Relaxed structures: KI

A uniaxial stress strained KI along [110]. Positive strain is tensile. The atoms and the rest of the lattice relaxed, so that the only stress is the imposed one.

KI (Fm-3m), relaxed in PBEsol+D3(BJ) (Quantum ESPRESSO):
{"group": "Fm-3m", "cell": {"a": 6.836}, "sites": [["I", "4b", 0, 0, 0.5], ["K", "4a", 0, 0, 0]]}

KI (Fm-3m), -0.5% uniaxial strain along [110], relaxed in PBEsol (VASP):
{"group": "Immm", "cell": {"a": 4.935, "b": 4.976, "c": 7.016}, "sites": [["I", "2c", 0, 0, 0.5], ["K", "2a", 0, 0, 0]]}

KI (Fm-3m), -1% uniaxial strain along [110], relaxed in PBEsol (VASP):
{"group": "Immm", "cell": {"a": 4.911, "b": 4.992, "c": 7.018}, "sites": [["I", "2c", 0, 0, 0.5], ["K", "2a", 0, 0, 0]]}

KI (Fm-3m), -1.5% uniaxial strain along [110], relaxed in PBEsol (VASP):
{"group": "Immm", "cell": {"a": 4.886, "b": 5.009, "c": 7.018}, "sites": [["I", "2c", 0, 0, 0.5], ["K", "2a", 0, 0, 0]]}

KI (Fm-3m), -1.5% uniaxial strain along [110], relaxed in PBEsol+D3(BJ) (Quantum ESPRESSO):
{"group": "Immm", "cell": {"a": 4.762, "b": 4.888, "c": 6.838}, "sites": [["I", "2c", 0, 0, 0.5], ["K", "2a", 0, 0, 0]]}

KI (Fm-3m), -1.5% uniaxial strain along [110], other dimensions held, relaxed in PBEsol (VASP):
{"group": "Immm", "cell": {"a": 4.886, "b": 4.96, "c": 7.015}, "sites": [["I", "2c", 0, 0, 0.5], ["K", "2a", 0, 0, 0]]}
